Relaxed structures: GeSb2S2Te2

One point defect at a time was put into GeSb2S2Te2: S vacancy (6-fold site); Sb vacancy (next to 6 Te). The perfect cell has 28 atoms. Its lattice was held, and the atoms relaxed.

A neutral S vacancy (6-fold site) in GeSb2S2Te2 (R3m), 28-atom cell, relaxed in rVV10:
{"group": "R3m", "cell": {"a": 8.292, "c": 39.402}, "sites": [["Ge", "3a", 0, 0, 0.4299], ["Ge", "9b", 0.0068, 0.5034, 0.43], ["S", "3a", 0, 0, 0.1245], ["S", "9b", 0.1731, 0.3462, 0.4586], ["S", "9b", 0.1756, 0.3512, 0.0474], ["Sb", "3a", 0, 0, 0.0034], ["Sb", "3a", 0, 0, 0.563], ["Sb", "9b", 0.0016, 0.5008, 0.0152], ["Sb", "9b", 0.168, 0.336, 0.9034], ["Te", "3a", 0, 0, 0.298], ["Te", "3a", 0, 0, 0.8592], ["Te", "9b", 0.0054, 0.5027, 0.2929], ["Te", "9b", 0.0056, 0.5028, 0.8551]]}

A neutral Sb vacancy (next to 6 Te) in GeSb2S2Te2 (R3m), 28-atom cell, spin-polarized, relaxed in rVV10:
{"group": "R3m", "cell": {"a": 8.292, "c": 39.402}, "sites": [["Ge", "3a", 0, 0, 0.9249], ["Ge", "9b", 0.0092, 0.5046, 0.9327], ["S", "3a", 0, 0, 0.2164], ["S", "3a", 0, 0, 0.6291], ["S", "9b", 0.1757, 0.3513, 0.9604], ["S", "9b", 0.178, 0.356, 0.5497], ["Sb", "3a", 0, 0, 0.5013], ["Sb", "9b", 0.0047, 0.5023, 0.5119], ["Sb", "9b", 0.1698, 0.3395, 0.3981], ["Te", "3a", 0, 0, 0.3552], ["Te", "3a", 0, 0, 0.7943], ["Te", "9b", 0.008, 0.504, 0.7933], ["Te", "9b", 0.1769, 0.3538, 0.6907]]}
